Relaxed structures: BaVS3

In BaVS3, every Ba atom was replaced by Ca, Sr or Pb. Each began in the structure of BaVS3, and the atoms and the lattice relaxed within its symmetry.

BaVS3 (Cmc21), spin-polarized, relaxed in PBEsol (VASP):
{"group": "Cmc2_1", "cell": {"a": 6.642, "b": 11.396, "c": 5.502}, "sites": [["Ba", "4a", 0, 0.1632, 0.0011], ["S", "4a", 0, 0.3298, 0.4876], ["S", "8b", 0.2458, 0.4165, 0.0089], ["V", "4a", 0, 0.4774, 0.7456]]}

PbVS3 (Cmc21), held on the lattice of BaVS3, spin-polarized, relaxed in PBEsol (VASP):
{"group": "Cmc2_1", "cell": {"a": 6.642, "b": 11.396, "c": 5.501}, "sites": [["Pb", "4a", 0, 0.1299, 0.9533], ["S", "4a", 0, 0.3273, 0.4925], ["S", "8b", 0.2483, 0.4229, 0.0298], ["V", "4a", 0, 0.4706, 0.7466]]}
